Crystal record: Y3AgO (P4/mbm)

This crystal was derived from Sc3CuO (P4/mbm) by replacing Sc by Y, then replacing Cu by Ag.

Method
We optimised the atoms and lattice with plane-wave r2SCAN in our DFT code, keeping the symmetry. We then ran the hybrid HSE06 (our DFT code) on the result. For comparison we relaxed it with PBEsol (our DFT code) and the machine-learned potential PET-OMat-S.

Computing times, on virtual CPUs of a shared AMD EPYC server
Method | k-points | One run
r2SCAN (our DFT code) | 5×5×7 | 47 s on 1 CPU
r2SCAN (VASP) | 5×5×7 | not given
PBEsol (our DFT code) | 5×5×7 | 29 s on 1 CPU
v2-sregTM (VASP) | 5×5×7 | not given
LAK (VASP) | 5×5×7 | not given
HSE06 (our DFT code) | 5×5×7 | 56 s on 6 CPUs
PET-OMat-S | n/a | under 1 s on 1 CPU
One run is the wall time to compute the 10-atom cell from scratch, at fixed geometry with those k-points, plus any analysis of its bands, orbitals and charges, which differs between methods.

A machine-learned potential finds that this structure, once disturbed, distorts and gains at least 32 meV per atom. HSE06 tends to make a metal's bands too wide and its moments too large, so a GGA is often nearer to measurement. The density of states is a broadened average over interpolated bands, and can be 20% or more from the value at the Fermi level itself.

Structure
The crystal is tetragonal (P4/mbm). Its primitive cell in POSCAR format:
Y3AgO
1.0
6.6139 0 0
0 6.6139 0
0 0 4.8663
O Y Ag
2 6 2
Direct
0 0 0.5
0.5 0.5 0.5
0 0 0
0.5 0.5 0
0.1983 0.6983 0.5
0.8017 0.3017 0.5
0.3017 0.1983 0.5
0.6983 0.8017 0.5
0 0.5 0
0.5 0 0

Properties
Property | r2SCAN | HSE06 | PBEsol | PET-OMat-S
Formation energy (eV/atom) | −1.374 | n/a | −1.336 | n/a
Volume per atom (Å³) | 21.29 | n/a | 20.56 | 21.55
Bulk modulus (GPa) | n/a | n/a | 89 | 77
Density of states at E_F (states/eV per atom) | 0.66 | 0.55 | 0.73 | n/a
Shear modulus (GPa) | n/a | n/a | 47 | 34
Debye temperature from elasticity (K) | n/a | n/a | 329 | 283

It has no band gap in r2SCAN, and the states at the Fermi level are mainly Y d. It has none in HSE06 either.

Stability
At 0 K, PBEsol finds no imaginary vibration at the zone centre, though PET-OMat-S finds it unstable, with imaginary vibration in a supercell of 80 atoms (down to 50i cm⁻¹).